Relaxed structures: LiAgCl2

Films of LiAgCl2 with (110) faces were cut to different thicknesses. Each has the bulk's composition, and bare surfaces. Indices refer to the conventional cell of the ordered crystal (P4/mmm). On the cubic axes of the simpler crystal in which Ag and Li aren't told apart, (110) is of the type {100}. The in-plane lattice was held at the bulk's, and all atoms relaxed.

The (110) surface of LiAgCl2 (P4/mmm), 5.3 Å film, relaxed in PBEsol (GPAW):
8
Lattice="5.3439 0 0 0 5.3411 0 0 0 15.6694" pbc="T T F"
Cl 0 0 6.215
Cl 2.672 2.671 6.573
Li 2.672 0 6.677
Ag 0 2.671 6.798
Ag 0 0 8.871
Li 2.672 2.671 8.992
Cl 2.672 0 9.097
Cl 0 2.671 9.454

The (110) surface of LiAgCl2 (P4/mmm), 8.0 Å film, relaxed in PBEsol (GPAW):
12
Lattice="5.3439 0 0 0 5.3411 0 0 0 18.3388" pbc="T T F"
Cl 0 0 6.359
Ag 0 2.671 6.492
Cl 2.672 2.671 6.605
Li 2.672 0 6.717
Ag 0 0 9.169
Cl 2.672 0 9.169
Cl 0 2.671 9.169
Li 2.672 2.671 9.169
Li 2.672 0 11.621
Cl 2.672 2.671 11.734
Ag 0 2.671 11.847
Cl 0 0 11.98

The (110) surface of LiAgCl2 (P4/mmm), 10.7 Å film, relaxed in PBEsol (GPAW):
16
Lattice="5.3439 0 0 0 5.3411 0 0 0 21.0082" pbc="T T F"
Cl 0 0 6.277
Ag 0 2.671 6.595
Cl 2.672 2.671 6.652
Li 2.672 0 6.757
Ag 0 0 8.969
Cl 2.672 0 9.204
Li 2.672 2.671 9.178
Cl 0 2.671 9.273
Cl 0 0 11.735
Li 2.672 0 11.83
Cl 2.672 2.671 11.804
Ag 0 2.671 12.039
Li 2.672 2.671 14.251
Ag 0 0 14.413
Cl 2.672 0 14.356
Cl 0 2.671 14.731

The (110) surface of LiAgCl2 (P4/mmm), 13.3 Å film, relaxed in PBEsol (GPAW):
20
Lattice="5.3439 0 0 0 5.3411 0 0 0 23.6776" pbc="T T F"
Cl 0 0 6.314
Ag 0 2.671 6.501
Cl 2.672 2.671 6.645
Li 2.672 0 6.779
Ag 0 0 9.049
Cl 2.672 0 9.233
Cl 0 2.671 9.183
Li 2.672 2.671 9.196
Cl 0 0 11.839
Li 2.672 0 11.839
Ag 0 2.671 11.839
Cl 2.672 2.671 11.839
Cl 2.672 0 14.444
Cl 0 2.671 14.495
Li 2.672 2.671 14.481
Ag 0 0 14.629
Li 2.672 0 16.899
Cl 2.672 2.671 17.033
Ag 0 2.671 17.176
Cl 0 0 17.363
